Relaxed structures: Mn2PtNi3

In Mn2PtNi3, a fraction x of the Pt atoms was replaced by Pd. Every composition used one cell of 12 atoms with 2 of these sites, and the atoms and the lattice relaxed.

Mn2PtNi3 (P2/m), spin-polarized, relaxed in r2SCAN (VASP):
{"group": "P2/m", "cell": {"a": 3.734, "b": 3.549, "c": 5.96, "beta": 108.23}, "sites": [["Mn", "2m", 0.1635, 0, 0.3269], ["Ni", "1b", 0, 0.5, 0], ["Ni", "2n", 0.3311, 0.5, 0.6622], ["Pt", "1d", 0.5, 0, 0]]}

Mn2PtNi3 (started in P2/m), spin-polarized, relaxed in PBEsol (VASP) (doubtful: it relaxed to a cell whose proportions differ from the given one's by over 8%):
{"group": "Cmmm", "cell": {"a": 3.666, "b": 11.061, "c": 3.538}, "sites": [["Mn", "4i", 0, 0.1641, 0], ["Ni", "2d", 0, 0, 0.5], ["Ni", "4j", 0, 0.3301, 0.5], ["Pt", "2b", 0, 0.5, 0]]}

Mn4PdPtNi6 (C2/m), spin-polarized, relaxed in PBEsol (VASP) (doubtful: it relaxed to a cell whose proportions differ from the given one's by over 8%):
{"group": "C2/m", "cell": {"a": 7.351, "b": 7.024, "c": 5.836, "beta": 108.34}, "sites": [["Mn", "4i", 0.1681, 0.5, 0.6717], ["Mn", "4i", 0.1681, 0, 0.6727], ["Ni", "4e", 0.25, 0.25, 0], ["Ni", "8j", 0.085, 0.2501, 0.34], ["Pd", "2b", 0, 0.5, 0], ["Pt", "2a", 0, 0, 0]]}

Mn2PdNi3 (P2/m), spin-polarized, relaxed in r2SCAN (VASP):
{"group": "P2/m", "cell": {"a": 3.758, "b": 3.493, "c": 5.977, "beta": 108.31}, "sites": [["Mn", "2m", 0.1636, 0, 0.3269], ["Ni", "1b", 0, 0.5, 0], ["Ni", "2n", 0.3305, 0.5, 0.6611], ["Pd", "1d", 0.5, 0, 0]]}

Mn2PdNi3 (P2/m), spin-polarized, relaxed in PBEsol (VASP) (doubtful: it relaxed to a cell whose proportions differ from the given one's by over 8%):
{"group": "P2/m", "cell": {"a": 3.691, "b": 3.482, "c": 5.848, "beta": 108.39}, "sites": [["Mn", "2m", 0.1637, 0, 0.3274], ["Ni", "1b", 0, 0.5, 0], ["Ni", "2n", 0.3297, 0.5, 0.6595], ["Pd", "1d", 0.5, 0, 0]]}
